Crystal record: In2AsPSe8 (P1)

This crystal was built from AuPSe4 (P-1) by replacing 50% of the P by As in an ordered pattern, then replacing Au by In.

How was it computed?
Structure relaxed by rVV10 in our DFT code. Also run on that structure: the hybrid HSE06+D3(BJ) (VASP).

Computing times, on virtual CPUs of a shared AMD EPYC server
Method | k-points | One run
rVV10 (our DFT code) | 4×3×3 | 94 s on 1 CPU
r2SCAN+D3(BJ) (our DFT code) | 4×3×3 | 79 s on 1 CPU
MVS (VASP) | 4×3×3 | not given
B3LYP (VASP) | 2×2×2 | not given
HSE06+D3(BJ) (VASP) | 2×2×2 | not given
One run is the wall time to compute the 12-atom cell from scratch, at fixed geometry with those k-points, plus any analysis of its bands, orbitals and charges, which differs between methods.

An atom moved by 1.8 Å as the cell relaxed, so its bonds may not be those that it was built with. The cell's proportions changed by 82% as it relaxed. The relaxed crystal lies within 0.1 Å of the higher symmetry C2. In a test of crystals so near a higher symmetry, about one in twenty had stopped over 1 meV per atom short of its minimum. The formation energy's elemental references include orthorhombic P. The geometry comes from the rVV10 functional, which tends to make lattice constants too large, by up to about 3%.

Where are the atoms?
data_In2AsPSe8
_symmetry_space_group_name_H-M 'P1'
_symmetry_Int_Tables_number 1
_cell_length_a 6.561
_cell_length_b 6.578
_cell_length_c 8.2
_cell_angle_alpha 93.79
_cell_angle_beta 93.28
_cell_angle_gamma 104.1
loop_
_atom_site_label
_atom_site_fract_x
_atom_site_fract_y
_atom_site_fract_z
As1 0.1715 0.3273 0.7486
P1 0.8756 0.6244 0.2503
Se1 0.22 0.7184 0.195
Se2 0.7892 0.223 0.7402
Se3 0.2709 0.709 0.7627
Se4 0.781 0.2811 0.3056
Se5 0.2822 0.172 0.9855
Se6 0.6817 0.6787 0.0254
Se7 0.3296 0.2216 0.5097
Se8 0.8205 0.8206 0.4754
In1 0.8663 0.0863 0.0298
In2 0.4116 0.6378 0.4718

What does the calculation predict?
Property | Method and value
Band gap (eV) | rVV10 gives 0.25, HSE06+D3(BJ) gives 1.15
Formation energy (eV/atom) | rVV10 gives −0.159
Volume per atom (Å³) | rVV10 gives 28.46
Bulk modulus (GPa) | rVV10 gives 24

The hybrid B3LYP in the program VASP disagrees on the band gap, giving 1.51 eV. The machine-learned potential PET-MAD-S 1.6+D3(BJ) disagrees on the formation energy, giving −0.300 eV/atom.

What is known of its stability?
At 0 K, rVV10 finds no imaginary vibration at the zone centre.